Computed properties of VSn3S8 (P3m1)

This crystal was modelled from TiSn3S8 (P3m1; itself made from SnS2 by substitution) by replacing Ti by V.

VASP relaxed the cell in r2SCAN+D3(BJ), with PBE PAW potentials (S, V_sv, Sn_d), a 500 eV cutoff, Gaussian smearing of 0.1 eV. A copy was also relaxed with rev-vdW-DF2 (VASP).

Computing times, on virtual CPUs of a shared Intel Xeon server
Method | k-points | One run
r2SCAN+D3(BJ) (VASP) | 10×10×1 | not given
r2SCAN+D3(BJ) (GPAW) | 10×10×1 | 21 min on 8 CPUs
rev-vdW-DF2 (VASP) | 10×10×1 | not given
PBEsol+DMFT (w2dynamics) | 10×10×2 | not given
One run is the wall time to compute the 12-atom cell from scratch, at fixed geometry with those k-points, plus any analysis of its bands, orbitals and charges, which differs between methods. DMFT's k-points and times are for primitive cells, which can have fewer atoms, and one run covers its bands and all the iterations of its loop.

A machine-learned potential finds that this structure, once disturbed, distorts and gains at least 9 meV per atom. r2SCAN+D3(BJ) tends to overstate a metal's moments. The formation energy's elemental references include the S8 molecule. The density of states is a broadened average over interpolated bands, and can be 20% or more from the value at the Fermi level itself. The spins were started parallel, and another order may lie lower.

Property | Method and value
Formation energy (eV/atom) | r2SCAN+D3(BJ) gives −0.654, rev-vdW-DF2 gives −0.578
Spin moment per atom (μB) | r2SCAN+D3(BJ) gives 0.08, rev-vdW-DF2 gives 0.08
Volume per atom (Å³) | r2SCAN+D3(BJ) gives 21.74, rev-vdW-DF2 gives 21.77
Density of states within 0.4 eV of E_F (states/eV per atom) | r2SCAN+D3(BJ) gives 0.23, rev-vdW-DF2 gives 0.26

It has no band gap in r2SCAN+D3(BJ), and the states at the Fermi level are mainly V d and S p. The hybrid HSE06+D3(BJ) in the program VASP has no result, as it failed a test of convergence. Dynamical mean-field theory (PBEsol+DMFT in w2dynamics; U = 4.9 eV and J = 0.64 eV on V d; a static U of 3 eV on S p) describes the paramagnet at 600 K. Such results depend on U and J, and some true Mott insulators stay metals. The paramagnet is a metal whose quasiparticles are damped, so its mass enhancement is rough. It has a mass enhancement of 2.0 and unscreened d moments of up to 1.0 μB.

The crystal is trigonal (P3m1). Its primitive cell in POSCAR format:
VSn3S8
1.0
3.1063 1.7934 0
-3.1063 1.7934 0
0 0 23.4098
S V Sn
8 1 3
Direct
0.6667 0.3333 0.368
0.3333 0.6667 0.1329
0 0 0.0059
0 0 0.2594
0.6667 0.3333 0.8756
0.3333 0.6667 0.6182
0 0 0.4912
0 0 0.7486
0.3333 0.6667 0.3138
0.6667 0.3333 0.0694
0.3333 0.6667 0.8122
0.6667 0.3333 0.5547